Relaxed structures: CeLaFe2Si2

In CeLaFe2Si2, one La atom in 4 was replaced by Sr or Ba. All runs used one cell of 24 atoms, in which the atoms and the lattice relaxed.

CeLaFe2Si2 (P4mm), relaxed in PBEsol (GPAW):
{"group": "P4mm", "cell": {"a": 4.029, "c": 6.834}, "sites": [["Ce", "1b", 0.5, 0.5, 0.7029], ["Fe", "2c", 0, 0.5, 0.991], ["La", "1a", 0, 0, 0.3241], ["Si", "1a", 0, 0, 0.8259], ["Si", "1b", 0.5, 0.5, 0.1652]]}

Sr substituting for La in CeLaFe2Si2 (P4mm), 1 in 4, relaxed in PBEsol (GPAW):
{"group": "I4mm", "cell": {"a": 8.067, "c": 13.744}, "sites": [["Ce", "8c", 0.249, 0.249, 0.8976], ["Fe", "8d", 0, 0.2493, 0.7552], ["Fe", "8d", 0, 0.2497, 0.2551], ["La", "2a", 0, 0, 0.088], ["La", "4b", 0, 0.5, 0.09], ["Si", "2a", 0, 0, 0.3367], ["Si", "2a", 0, 0, 0.8363], ["Si", "4b", 0, 0.5, 0.3367], ["Si", "8c", 0.2492, 0.2492, 0.1687], ["Sr", "2a", 0, 0, 0.5796]]}

Ba substituting for La in CeLaFe2Si2 (P4mm), 1 in 4, relaxed in PBEsol (GPAW):
{"group": "I4mm", "cell": {"a": 8.064, "c": 13.972}, "sites": [["Ba", "2a", 0, 0, 0.5709], ["Ce", "8c", 0.2491, 0.2491, 0.8959], ["Fe", "8d", 0, 0.2494, 0.7564], ["Fe", "8d", 0, 0.251, 0.255], ["La", "2a", 0, 0, 0.0893], ["La", "4b", 0, 0.5, 0.0921], ["Si", "2a", 0, 0, 0.3317], ["Si", "2a", 0, 0, 0.8367], ["Si", "4b", 0, 0.5, 0.3368], ["Si", "8c", 0.2491, 0.2491, 0.1711]]}
